Relaxed structures: Ru3Ni2

In Ru3Ni2, every Ni atom was replaced by Co, Cu or Pt. Each began in the structure of Ru3Ni2, and the atoms and the lattice relaxed within its symmetry.

Ru3Co2 (P-3m1), spin-polarized, unstable to distortion according to a learned potential, relaxed in PBE (Quantum ESPRESSO):
{"group": "P-3m1", "cell": {"a": 3.976, "c": 5.03}, "sites": [["Co", "2d", "1/3", "2/3", 0.127], ["Ru", "1a", 0, 0, 0], ["Ru", "2d", "1/3", "2/3", 0.6147]]}

Ru3Pt2 (P-3m1), held on the lattice of Ru3Ni2, relaxed in PBE (Quantum ESPRESSO):
{"group": "P-3m1", "cell": {"a": 3.991, "c": 5.007}, "sites": [["Pt", "2d", "1/3", "2/3", 0.1419], ["Ru", "1a", 0, 0, 0], ["Ru", "2d", "1/3", "2/3", 0.6211]]}
